Relaxed structures from a DFT study of Sn on Zr's site in ZrO2 (P42/nmc)

They can include metastable forms and reference structures, such as a clean host or a free molecule. Learned potentials proposed many of the starting structures, and made any amorphous part.

A periodic cell (O40SnZr19, charge +2), relaxed in HSE06:
60
Lattice="3.6008 7.2017 -5.2272 3.6008 7.2017 5.2272 7.2017 -3.6008 -5.2272" pbc="T T T"
O 9.873 2.759 -8.148
O 8.035 4.441 -7.636
Zr 9.81 4.449 -6.628
Zr 6.282 4.462 -6.549
O 6.315 2.691 -5.508
O 10.157 2.729 -5.509
O 6.282 6.216 -5.472
O 10.133 6.188 -5.48
O 13.464 9.938 -5.514
O 8.197 0.907 -5.002
O 4.367 4.439 -5.014
O 8.169 4.447 -5.02
O 8.143 7.971 -4.996
O 11.749 8.185 -5.039
Zr 11.67 9.982 -3.968
Zr 8.101 -0.914 -3.931
Zr 4.487 2.681 -3.917
Zr 8.088 2.665 -3.913
Zr 8.104 6.185 -3.892
Zr 4.475 6.258 -3.939
Zr 11.711 6.562 -3.866
Zr 8.093 9.772 -3.944
O 6.268 -0.989 -2.883
O 9.874 2.554 -2.867
O 6.289 2.735 -2.907
O 6.31 6.242 -2.899
O 9.884 9.809 -2.92
O 6.304 9.921 -2.913
O 2.721 2.727 -2.847
O 9.881 6.355 -2.836
O 8.05 0.832 -2.396
O 4.531 0.863 -2.354
O 4.486 4.538 -2.394
O 8.102 4.479 -2.386
O 8.062 8.094 -2.361
O 11.726 8.103 -2.382
O 8.109 11.652 -2.397
O 4.518 8.083 -2.252
Sn 6.324 8.082 -1.379
Zr 6.342 0.818 -1.291
Zr 2.733 4.452 -1.3
Zr 6.251 4.486 -1.345
Zr 9.896 8.097 -1.318
Zr 6.253 11.685 -1.335
Zr 2.812 0.82 -1.246
Zr 9.78 4.533 -1.228
O 2.743 2.628 -0.273
O 6.332 2.655 -0.319
O 6.1 6.396 -0.254
O 6.088 9.764 -0.263
O 9.934 6.317 -0.24
O 4.545 4.346 0.182
O 8.027 4.585 0.204
O 0.912 0.873 0.266
O 8.128 8.103 0.256
Zr 4.484 5.984 1.341
Zr 8.072 6.363 1.33
O 4.455 8.076 1.502
O 6.295 6.281 2.391
O 4.48 8.086 2.948

A periodic cell (O40SnZr19), relaxed in HSE06:
60
Lattice="3.6008 7.2017 -5.2272 3.6008 7.2017 5.2272 7.2017 -3.6008 -5.2272" pbc="T T T"
O 9.915 2.737 -8.128
O 8.101 4.485 -7.559
Zr 6.31 4.502 -6.549
Zr 9.915 4.493 -6.52
O 6.317 2.723 -5.514
O 9.895 2.674 -5.513
O 6.302 6.293 -5.53
O 9.895 6.315 -5.51
O 13.49 9.904 -5.512
O 8.071 0.899 -4.951
O 4.456 4.486 -4.957
O 8.137 4.501 -4.953
O 8.091 8.107 -4.929
O 11.741 8.086 -4.945
Zr 8.102 -0.899 -3.928
Zr 4.505 2.7 -3.918
Zr 8.102 2.702 -3.92
Zr 4.503 6.281 -3.931
Zr 8.098 6.294 -3.924
Zr 11.689 6.297 -3.911
Zr 8.103 9.92 -3.927
Zr 11.703 9.899 -3.925
O 6.316 -0.947 -2.888
O 2.697 2.685 -2.916
O 6.301 2.734 -2.895
O 9.906 2.665 -2.896
O 6.301 6.189 -2.939
O 9.889 6.351 -2.888
O 9.893 9.863 -2.9
O 6.301 10.01 -2.939
O 4.513 0.896 -2.314
O 8.082 0.915 -2.333
O 4.487 4.487 -2.333
O 8.131 4.484 -2.332
O 4.572 8.095 -2.31
O 8.034 8.104 -2.311
O 11.709 8.117 -2.331
O 8.121 11.714 -2.334
Zr 2.699 0.898 -1.313
Zr 6.305 0.907 -1.295
Zr 2.697 4.496 -1.326
Zr 6.313 4.51 -1.33
Zr 9.906 4.491 -1.292
Sn 6.303 8.099 -1.304
Zr 9.894 8.106 -1.293
Zr 6.302 11.693 -1.327
O 2.706 2.706 -0.301
O 6.321 2.695 -0.287
O 9.916 6.286 -0.284
O 6.309 6.364 -0.308
O 6.302 9.835 -0.308
O 0.912 0.891 0.3
O 4.55 4.512 0.27
O 8.066 4.51 0.283
O 4.405 8.1 0.321
O 8.207 8.102 0.322
Zr 4.502 6.299 1.311
Zr 8.119 6.3 1.31
O 6.312 6.314 2.311
O 4.491 8.104 2.913

A periodic cell (O40SnZr19, charge -1, net moment 1 μB), relaxed in HSE06:
60
Lattice="3.6008 7.2017 -5.2272 3.6008 7.2017 5.2272 7.2017 -3.6008 -5.2272" pbc="T T T"
O 9.892 2.645 -8.132
O 8.129 4.522 -7.559
Zr 6.321 4.506 -6.526
Zr 9.916 4.506 -6.519
O 6.342 2.702 -5.528
O 9.869 2.695 -5.528
O 6.33 6.309 -5.513
O 9.87 6.32 -5.526
O 13.529 9.876 -5.512
O 8.09 8.117 -4.967
O 8.104 0.894 -4.936
O 4.562 4.498 -4.939
O 8.104 4.504 -4.937
O 11.65 8.112 -4.939
Zr 8.103 -0.922 -3.928
Zr 4.484 2.698 -3.916
Zr 8.104 2.699 -3.921
Zr 4.498 6.299 -3.922
Zr 8.101 6.316 -3.927
Zr 11.705 6.303 -3.92
Zr 8.109 9.902 -3.921
Zr 11.705 9.901 -3.922
O 6.303 -0.842 -2.907
O 2.686 2.685 -2.877
O 6.298 2.701 -2.908
O 9.91 2.699 -2.909
O 6.3 6.199 -2.925
O 9.902 6.243 -2.906
O 6.305 10.001 -2.924
O 9.918 9.956 -2.905
O 4.442 8.102 -2.408
O 8.164 8.101 -2.407
O 4.495 0.924 -2.331
O 8.101 0.936 -2.317
O 4.484 4.465 -2.318
O 8.108 4.463 -2.317
O 11.682 8.078 -2.331
O 8.125 11.735 -2.318
Zr 2.701 0.897 -1.311
Zr 6.299 0.916 -1.32
Zr 2.686 4.493 -1.298
Zr 6.298 4.512 -1.327
Zr 9.911 4.482 -1.321
Sn 6.304 8.099 -1.309
Zr 9.893 8.093 -1.293
Zr 6.312 11.691 -1.327
O 2.679 2.689 -0.285
O 6.282 2.723 -0.286
O 9.939 6.28 -0.299
O 6.303 6.239 -0.211
O 6.304 9.962 -0.211
O 0.916 0.882 0.26
O 4.444 4.5 0.288
O 8.16 4.486 0.288
O 4.402 8.103 0.306
O 8.204 8.099 0.307
Zr 4.523 6.301 1.312
Zr 8.103 6.294 1.303
O 6.321 6.314 2.349
O 4.511 8.076 2.895

A periodic cell (O40SnZr19, charge -2), relaxed in HSE06:
60
Lattice="3.6008 7.2017 -5.2272 3.6008 7.2017 5.2272 7.2017 -3.6008 -5.2272" pbc="T T T"
O 9.873 2.527 -8.146
O 8.17 4.559 -7.561
Zr 6.345 4.516 -6.505
Zr 9.913 4.516 -6.492
O 6.387 2.69 -5.548
O 9.821 2.706 -5.547
O 6.373 6.329 -5.504
O 9.833 6.33 -5.541
O 13.562 9.834 -5.508
O 8.088 8.143 -5.006
O 8.124 0.887 -4.922
O 4.681 4.498 -4.919
O 8.082 4.51 -4.923
O 11.531 8.13 -4.923
Zr 8.097 -0.955 -3.946
Zr 4.452 2.702 -3.901
Zr 8.104 2.699 -3.92
Zr 4.483 6.297 -3.926
Zr 8.106 6.348 -3.945
Zr 11.704 6.317 -3.916
Zr 8.125 9.903 -3.924
Zr 11.705 9.901 -3.922
O 6.304 -0.717 -2.929
O 6.29 2.679 -2.922
O 9.918 2.722 -2.923
O 9.901 6.121 -2.927
O 6.3 6.168 -2.934
O 6.306 10.033 -2.933
O 9.937 10.075 -2.92
O 2.661 2.685 -2.839
O 4.288 8.102 -2.518
O 8.317 8.103 -2.52
O 4.474 0.967 -2.341
O 8.115 0.988 -2.294
O 4.473 4.43 -2.304
O 8.096 4.414 -2.295
O 11.64 8.043 -2.334
O 8.136 11.772 -2.304
Zr 6.287 4.509 -1.352
Zr 6.324 11.692 -1.352
Zr 2.701 0.897 -1.311
Zr 6.289 0.938 -1.342
Zr 2.663 4.482 -1.278
Zr 9.92 4.458 -1.341
Sn 6.304 8.099 -1.309
Zr 9.895 8.082 -1.266
O 2.637 2.669 -0.275
O 6.249 2.763 -0.282
O 9.977 6.268 -0.315
O 6.305 6.086 -0.1
O 6.302 10.113 -0.101
O 0.918 0.855 0.221
O 4.326 4.5 0.307
O 8.278 4.468 0.304
O 4.369 8.102 0.315
O 8.235 8.097 0.314
Zr 4.554 6.295 1.328
Zr 8.105 6.28 1.309
O 6.346 6.316 2.387
O 4.532 8.038 2.885

A periodic cell (O40SnZr19, charge +1, net moment 1 μB), relaxed in HSE06:
60
Lattice="3.6008 7.2017 -5.2272 3.6008 7.2017 5.2272 7.2017 -3.6008 -5.2272" pbc="T T T"
O 9.873 2.757 -8.112
O 8.069 4.471 -7.556
Zr 6.289 4.521 -6.525
Zr 9.904 4.473 -6.534
O 6.298 2.729 -5.484
O 9.928 2.677 -5.501
O 6.314 6.305 -5.53
O 9.892 6.308 -5.497
O 13.512 9.928 -5.498
O 8.055 0.909 -4.961
O 4.47 4.515 -4.958
O 8.168 4.497 -4.963
O 8.108 8.12 -4.952
O 11.737 8.105 -4.944
Zr 4.376 6.337 -3.982
Zr 8.224 6.322 -3.982
Zr 8.127 -0.874 -3.94
Zr 4.534 2.737 -3.906
Zr 8.1 2.71 -3.915
Zr 11.736 6.321 -3.898
Zr 8.055 9.921 -3.924
Zr 11.639 9.896 -3.894
O 6.298 6.112 -3.003
O 6.356 -1.032 -2.878
O 2.725 2.686 -2.886
O 6.31 2.738 -2.859
O 9.898 2.689 -2.885
O 9.928 6.366 -2.878
O 9.833 9.801 -2.863
O 6.291 10.029 -2.905
O 4.546 0.861 -2.331
O 8.075 0.922 -2.342
O 4.497 4.503 -2.338
O 8.115 4.52 -2.342
O 4.658 7.958 -2.34
O 7.951 7.983 -2.332
O 11.716 8.118 -2.325
O 8.12 11.739 -2.342
Zr 2.717 0.89 -1.33
Zr 6.313 0.909 -1.289
Zr 2.71 4.496 -1.311
Zr 6.312 4.46 -1.277
Zr 9.905 4.521 -1.309
Zr 9.883 8.116 -1.289
Zr 6.297 11.728 -1.339
Sn 6.302 8.141 -1.163
O 2.705 2.706 -0.279
O 6.304 6.32 -0.333
O 9.863 6.304 -0.274
O 6.302 9.911 -0.268
O 6.328 2.68 -0.244
O 0.888 0.926 0.263
O 4.55 4.497 0.276
O 8.055 4.494 0.292
O 4.475 8.123 0.289
O 8.132 8.123 0.303
Zr 4.497 6.303 1.308
Zr 8.14 6.294 1.314
O 6.313 6.334 2.297
O 4.496 8.112 2.892

A periodic cell (O40SnZr19, charge +2), relaxed in DD-RSH-CAM:
60
Lattice="3.6008 7.2017 -5.2272 3.6008 7.2017 5.2272 7.2017 -3.6008 -5.2272" pbc="T T T"
O 9.872 2.763 -8.16
O 8.03 4.436 -7.627
Zr 9.81 4.449 -6.636
Zr 6.28 4.463 -6.547
O 6.316 2.692 -5.528
O 10.154 2.731 -5.522
O 6.285 6.216 -5.483
O 10.137 6.189 -5.49
O 13.463 9.94 -5.53
O 8.195 0.902 -4.988
O 4.362 4.447 -5.002
O 8.176 4.447 -5.009
O 8.136 7.968 -4.983
O 11.75 8.185 -5.025
Zr 11.673 9.987 -3.975
Zr 8.095 -0.916 -3.928
Zr 4.488 2.69 -3.923
Zr 8.082 2.664 -3.919
Zr 8.106 6.18 -3.891
Zr 4.476 6.26 -3.936
Zr 11.714 6.564 -3.856
Zr 8.089 9.765 -3.948
O 6.263 -0.992 -2.893
O 9.864 2.542 -2.882
O 2.728 2.73 -2.857
O 6.286 2.743 -2.924
O 6.311 6.234 -2.917
O 9.885 9.809 -2.936
O 6.302 9.923 -2.925
O 9.877 6.369 -2.844
O 8.045 0.833 -2.384
O 4.482 4.538 -2.381
O 8.109 4.483 -2.374
O 11.726 8.098 -2.368
O 8.111 11.655 -2.387
O 4.534 0.856 -2.338
O 8.052 8.101 -2.345
O 4.522 8.081 -2.234
Sn 6.321 8.081 -1.375
Zr 6.346 0.817 -1.284
Zr 2.733 4.446 -1.297
Zr 6.249 4.491 -1.349
Zr 9.89 8.097 -1.322
Zr 6.249 11.688 -1.336
Zr 2.816 0.815 -1.243
Zr 9.781 4.539 -1.224
O 2.746 2.625 -0.283
O 6.337 2.657 -0.336
O 6.101 6.398 -0.269
O 6.09 9.759 -0.276
O 9.935 6.319 -0.248
O 4.548 4.341 0.194
O 8.037 4.587 0.212
O 0.915 0.873 0.283
O 8.139 8.108 0.274
Zr 4.482 5.981 1.345
Zr 8.073 6.369 1.326
O 4.452 8.074 1.526
O 6.3 6.27 2.379
O 4.479 8.083 2.947

A periodic cell (O40SnZr19), relaxed in DD-RSH-CAM:
60
Lattice="3.6008 7.2017 -5.2272 3.6008 7.2017 5.2272 7.2017 -3.6008 -5.2272" pbc="T T T"
O 9.916 2.738 -8.14
O 8.102 4.485 -7.547
Zr 6.314 4.5 -6.548
Zr 9.915 4.495 -6.517
O 6.316 2.722 -5.527
O 9.894 2.676 -5.527
O 6.301 6.291 -5.542
O 9.895 6.316 -5.522
O 13.49 9.903 -5.524
O 8.067 0.899 -4.939
O 4.452 4.484 -4.946
O 8.14 4.499 -4.939
O 8.089 8.108 -4.915
O 11.742 8.088 -4.933
Zr 8.105 -0.895 -3.929
Zr 4.509 2.698 -3.916
Zr 8.104 2.699 -3.922
Zr 4.505 6.279 -3.931
Zr 8.101 6.293 -3.929
Zr 11.682 6.297 -3.913
Zr 8.1 9.922 -3.931
Zr 11.703 9.9 -3.923
O 6.303 6.183 -2.952
O 6.302 10.016 -2.952
O 6.32 -0.951 -2.9
O 2.694 2.683 -2.929
O 6.304 2.737 -2.907
O 9.905 2.663 -2.907
O 9.887 6.354 -2.898
O 9.891 9.862 -2.912
O 4.513 0.897 -2.302
O 8.08 0.915 -2.318
O 4.484 4.487 -2.323
O 8.129 4.485 -2.318
O 4.575 8.095 -2.297
O 8.032 8.103 -2.296
O 11.708 8.116 -2.32
O 8.124 11.715 -2.323
Zr 2.703 0.899 -1.309
Zr 6.303 0.906 -1.295
Zr 2.695 4.498 -1.321
Zr 6.308 4.508 -1.331
Zr 9.906 4.49 -1.294
Sn 6.303 8.101 -1.303
Zr 9.895 8.104 -1.289
Zr 6.301 11.692 -1.331
O 2.705 2.708 -0.315
O 6.321 2.696 -0.298
O 9.917 6.282 -0.295
O 6.309 6.366 -0.322
O 6.302 9.834 -0.321
O 0.916 0.89 0.313
O 4.553 4.514 0.281
O 8.066 4.511 0.295
O 4.399 8.1 0.333
O 8.213 8.101 0.334
Zr 4.497 6.299 1.31
Zr 8.125 6.302 1.314
O 6.311 6.317 2.298
O 4.493 8.104 2.925

A periodic cell (O40SnZr19, charge -1, net moment 1 μB), relaxed in DD-RSH-CAM:
60
Lattice="3.6008 7.2017 -5.2272 3.6008 7.2017 5.2272 7.2017 -3.6008 -5.2272" pbc="T T T"
O 9.892 2.642 -8.146
O 8.129 4.524 -7.545
Zr 6.321 4.507 -6.526
Zr 9.916 4.506 -6.518
O 6.343 2.703 -5.542
O 9.868 2.694 -5.541
O 6.331 6.309 -5.527
O 9.87 6.32 -5.539
O 13.53 9.877 -5.526
O 8.089 8.117 -4.954
O 8.104 0.894 -4.923
O 4.563 4.499 -4.925
O 8.104 4.504 -4.924
O 11.647 8.112 -4.925
Zr 8.103 -0.922 -3.928
Zr 4.484 2.699 -3.917
Zr 8.104 2.7 -3.921
Zr 4.499 6.3 -3.921
Zr 8.101 6.316 -3.927
Zr 11.705 6.303 -3.921
Zr 8.109 9.901 -3.919
Zr 11.705 9.901 -3.922
O 6.302 -0.841 -2.921
O 2.687 2.684 -2.89
O 6.298 2.7 -2.922
O 9.91 2.699 -2.923
O 6.3 6.195 -2.939
O 9.903 6.242 -2.92
O 6.304 10.005 -2.938
O 9.918 9.958 -2.919
O 4.439 8.102 -2.395
O 8.167 8.1 -2.395
O 4.495 0.925 -2.317
O 8.101 0.938 -2.303
O 4.484 4.464 -2.305
O 8.109 4.462 -2.303
O 11.682 8.077 -2.317
O 8.125 11.736 -2.305
Zr 2.7 0.897 -1.312
Zr 6.299 0.916 -1.32
Zr 2.686 4.492 -1.299
Zr 6.299 4.512 -1.327
Zr 9.911 4.482 -1.321
Sn 6.304 8.099 -1.308
Zr 9.893 8.093 -1.293
Zr 6.312 11.692 -1.328
O 2.679 2.688 -0.298
O 6.281 2.723 -0.3
O 9.94 6.28 -0.313
O 6.302 6.236 -0.224
O 6.304 9.965 -0.224
O 0.917 0.882 0.273
O 4.443 4.5 0.302
O 8.163 4.486 0.302
O 4.398 8.102 0.32
O 8.208 8.099 0.321
Zr 4.523 6.301 1.312
Zr 8.102 6.295 1.302
O 6.321 6.315 2.336
O 4.511 8.075 2.908

A periodic cell (O40SnZr19, charge -2), relaxed in DD-RSH-CAM:
60
Lattice="3.6008 7.2017 -5.2272 3.6008 7.2017 5.2272 7.2017 -3.6008 -5.2272" pbc="T T T"
O 9.87 2.509 -8.162
O 8.178 4.565 -7.544
Zr 6.352 4.514 -6.5
Zr 9.913 4.517 -6.478
O 6.399 2.689 -5.563
O 9.81 2.708 -5.561
O 9.829 6.337 -5.555
O 6.384 6.329 -5.515
O 13.568 9.826 -5.528
O 8.081 8.149 -4.995
O 8.12 0.882 -4.905
O 4.695 4.497 -4.903
O 8.087 4.514 -4.905
O 11.512 8.132 -4.907
Zr 8.095 -0.962 -3.953
Zr 8.112 6.358 -3.953
Zr 4.445 2.707 -3.894
Zr 8.104 2.697 -3.92
Zr 4.474 6.289 -3.93
Zr 11.696 6.325 -3.913
Zr 8.13 9.909 -3.929
Zr 11.705 9.9 -3.924
O 6.307 -0.704 -2.945
O 6.286 2.683 -2.939
O 9.921 2.717 -2.938
O 9.9 6.107 -2.942
O 6.299 6.168 -2.944
O 6.306 10.032 -2.942
O 9.939 10.094 -2.937
O 2.654 2.677 -2.85
O 4.281 8.097 -2.51
O 8.326 8.108 -2.509
O 4.473 0.978 -2.33
O 8.115 0.998 -2.28
O 4.465 4.427 -2.292
O 8.094 4.403 -2.282
O 11.631 8.036 -2.317
O 8.142 11.776 -2.292
Zr 6.283 4.507 -1.366
Zr 6.324 11.691 -1.365
Zr 2.703 0.898 -1.309
Zr 6.289 0.946 -1.346
Zr 2.655 4.484 -1.272
Zr 9.919 4.452 -1.346
Sn 6.305 8.101 -1.309
Zr 9.896 8.08 -1.251
O 2.626 2.669 -0.287
O 6.242 2.772 -0.3
O 9.981 6.261 -0.326
O 6.31 6.078 -0.109
O 6.299 10.121 -0.108
O 0.927 0.847 0.231
O 4.311 4.502 0.324
O 8.297 4.466 0.319
O 4.372 8.103 0.325
O 8.234 8.097 0.325
Zr 4.561 6.291 1.334
Zr 8.113 6.273 1.312
O 6.352 6.324 2.377
O 4.534 8.027 2.896

A periodic cell (O40SnZr19, charge +1, net moment 1 μB), relaxed in DD-RSH-CAM:
60
Lattice="3.6008 7.2017 -5.2272 3.6008 7.2017 5.2272 7.2017 -3.6008 -5.2272" pbc="T T T"
O 9.867 2.761 -8.122
O 8.068 4.47 -7.539
Zr 6.288 4.525 -6.526
Zr 9.907 4.471 -6.538
O 6.315 6.31 -5.555
O 6.293 2.732 -5.491
O 9.931 2.676 -5.513
O 9.881 6.306 -5.503
O 13.53 9.931 -5.502
O 8.054 0.911 -4.945
O 4.472 4.518 -4.942
O 8.166 4.496 -4.945
O 8.113 8.122 -4.942
O 11.736 8.107 -4.927
Zr 4.361 6.346 -3.983
Zr 8.239 6.325 -3.984
Zr 8.124 -0.868 -3.937
Zr 4.531 2.741 -3.906
Zr 8.104 2.71 -3.909
Zr 11.743 6.322 -3.901
Zr 8.056 9.923 -3.927
Zr 11.629 9.897 -3.894
O 6.299 6.075 -3.042
O 6.356 -1.029 -2.888
O 2.722 2.686 -2.899
O 6.31 2.742 -2.869
O 9.903 2.681 -2.897
O 9.933 6.365 -2.889
O 9.831 9.796 -2.872
O 6.292 10.041 -2.918
O 4.55 0.862 -2.32
O 8.074 0.923 -2.324
O 4.488 4.491 -2.319
O 8.13 4.508 -2.322
O 4.652 7.957 -2.326
O 7.945 7.979 -2.321
O 11.714 8.119 -2.308
O 8.121 11.738 -2.329
Zr 2.719 0.89 -1.341
Zr 6.314 0.909 -1.284
Zr 2.711 4.492 -1.309
Zr 6.316 4.455 -1.282
Zr 9.908 4.523 -1.306
Zr 9.874 8.12 -1.291
Zr 6.298 11.731 -1.338
Sn 6.297 8.143 -1.158
O 6.303 6.317 -0.364
O 2.704 2.702 -0.287
O 6.332 2.679 -0.256
O 9.858 6.309 -0.286
O 6.299 9.916 -0.283
O 0.886 0.933 0.276
O 4.551 4.495 0.289
O 8.052 4.495 0.308
O 4.484 8.121 0.299
O 8.123 8.124 0.313
Zr 4.498 6.3 1.307
Zr 8.143 6.294 1.313
O 6.315 6.337 2.276
O 4.496 8.113 2.902
